MnNi2O4 (Fd-3m)

The starting structure is that of ZnCr2O4 (Fd-3m), with Cr replaced by Ni, and Zn replaced by Mn.

VASP relaxed the atoms and the lattice in PBE+U, with PBE PAW potentials (O, Mn_pv, Ni_pv), a 520 eV cutoff, Gaussian smearing of 0.05 eV, U = 3.9 eV on Mn d, U = 6.2 eV on Ni d and 5×5×5 k-points along the computed cell's own vectors. r2SCAN was run once at that geometry, with no U, from the same starting spins. The spins are collinear and spin–orbit coupling is left out, so no moment has an orbital part. An atom's moment is the part within a sphere round it, so the atoms' moments needn't add up to the cell's. In a test, such moments on V to Ni lay typically 0.2 to 0.4 μB from measured ordered moments. In a test, a search of spin orders like the one below ended with antiparallel spins for three in four known antiferromagnets, and with parallel ones for seven in eight ferromagnets.

Computing times, on virtual CPUs of a shared Intel Xeon server
Method | k-points | Work | Runs | Total CPU time
PBE+U (VASP) | 5×5×5 | 1 cell of 14 atoms, relaxed | 12 | 2 h
r2SCAN (VASP) | 5×5×5 | 1 cell of 14 atoms, fixed geometry | 1 | 10 min
A total includes any relaxation, mostly from another method's geometry, and further runs for band edges, spin states, other properties or references, whose cells and meshes can differ.

In a metal, r2SCAN tends to overstate moments. The PBE+U formation energy is against the pure elements, each relaxed by the same method but with no U on Mn or Ni. It includes the fitted corrections of Wang et al. (2021) that the Materials Project uses: −0.687 eV for each O, −1.668 eV for each Mn and −2.541 eV for each Ni. In a test on known compounds, such values lay typically 0.05 eV per atom from measured enthalpies, and over 0.18 in one case of ten. It doesn't show whether the crystal is stable against other compounds.

The crystal is cubic (Fd-3m). Its 14-atom cell in POSCAR format:
MnNi2O4
1.0
0 4.1953 4.1953
4.1953 0 4.1953
4.1953 4.1953 0
O Mn Ni
8 2 4
Direct
0.8679 0.8679 0.8679
0.8537 0.3821 0.3821
0.3821 0.3821 0.8537
0.3821 0.8537 0.3821
0.8679 0.8679 0.3963
0.8679 0.3963 0.8679
0.3821 0.3821 0.3821
0.3963 0.8679 0.8679
0 0 0
0.25 0.25 0.25
0.625 0.625 0.125
0.625 0.125 0.625
0.125 0.625 0.625
0.625 0.625 0.625

Spin moments in μB, in the same order of atoms:
PBE+U: −0.11 −0.11 −0.11 −0.11 −0.11 −0.11 −0.11 −0.11 3.96 3.96 1.66 1.66 1.66 1.66
r2SCAN: 0.04 0.04 0.04 0.04 0.04 0.04 0.04 0.04 3.73 3.73 1.42 1.42 1.42 1.42

Net spin moment of the 14-atom cell: PBE+U gives 14.00 μB, r2SCAN gives 14.00 μB
Formation energy: PBE+U gives −1.378 eV/atom
Volume: PBE+U gives 10.55 Å³ per atom

In PBE+U the state given has parallel spins, and no gap or one of under 0.1 eV. Its spins started with sizes of 5 μB on Mn and 1 μB on Ni. The crystal was first relaxed from a start with parallel spins, and two other patterns of signs were then tried at that geometry. The first state is the one given. The nearest other had antiparallel spins that cancel, and lay 59 meV per atom of Mn or Ni above it. An order that wasn't tried may lie lower. The relaxation kept the symmetry of the atoms and their starting spins. Any distortions of under 0.02 Å were then averaged out.